Relaxed structures: Si4C3Ge

One point defect at a time was put into Si4C3Ge: C vacancy (site 2 of 2); Ge-on-C antisite (site 2 of 2); C-on-Si antisite. The perfect cell has 32 atoms. Its lattice was held, and the atoms relaxed.

A neutral C vacancy (site 2 of 2) in Si4C3Ge (I-42m), 32-atom cell, relaxed in PBE (VASP):
{"group": "I-4m2", "cell": {"a": 6.636, "c": 18.526}, "sites": [["C", "2b", 0, 0, 0.5], ["C", "2c", 0, 0.5, 0.25], ["C", "2d", 0, 0.5, 0.75], ["C", "16j", 0.2432, 0.2484, 0.3727], ["Ge", "4e", 0, 0, 0.2471], ["Ge", "4f", 0, 0.5, 0.5046], ["Si", "8i", 0, 0.195, 0.9216], ["Si", "8i", 0, 0.22, 0.4326], ["Si", "8i", 0, 0.2783, 0.6832], ["Si", "8i", 0, 0.2869, 0.1822]]}

A neutral Ge-on-C antisite (site 2 of 2) in Si4C3Ge (I-42m), 32-atom cell, relaxed in PBE (VASP):
{"group": "I-4m2", "cell": {"a": 6.636, "c": 18.526}, "sites": [["C", "2b", 0, 0, 0.5], ["C", "2c", 0, 0.5, 0.25], ["C", "2d", 0, 0.5, 0.75], ["C", "16j", 0.2396, 0.2404, 0.3708], ["Ge", "2a", 0, 0, 0], ["Ge", "4e", 0, 0, 0.2411], ["Ge", "4f", 0, 0.5, 0.0024], ["Si", "8i", 0, 0.2129, 0.4309], ["Si", "8i", 0, 0.2515, 0.9158], ["Si", "8i", 0, 0.2724, 0.6873], ["Si", "8i", 0, 0.2914, 0.18]]}

A neutral C-on-Si antisite in Si4C3Ge (I-42m), 32-atom cell, relaxed in PBE (VASP):
32
Lattice="4.6921 -4.6921 0 4.6921 4.6921 0 0 4.6921 9.2628" pbc="T T T"
C 7.013 -2.321 0.06
Ge 4.727 -0.035 0.087
Si 3.365 -1.386 1.309
Si 1.28 1.299 1.303
Si 6.078 1.327 1.309
Si 3.394 3.412 1.303
C 2.344 -0.013 2.311
C 4.705 2.348 2.311
C 4.557 -2.498 2.436
C 7.19 0.135 2.436
Si 5.704 -1.012 3.406
Si 3.671 1.021 3.357
C 8.364 1.02 3.405
Si 5.718 3.666 3.352
Ge 7.164 2.221 4.493
C 4.58 4.805 4.455
Ge 2.347 2.345 4.63
C 4.682 0.01 4.658
Si 3.656 3.728 5.844
Si 5.656 5.728 5.844
Si 5.755 1.043 5.865
Si 8.341 3.629 5.865
C 4.717 2.385 6.888
C 7 4.667 6.888
C 2.355 4.707 6.963
C 4.677 7.029 6.963
Si 3.365 1.327 7.936
Si 1.325 3.367 7.991
Si 6.008 3.377 7.999
Si 3.375 6.01 8.074
Ge 4.684 0.008 9.226
C 2.352 2.34 9.234
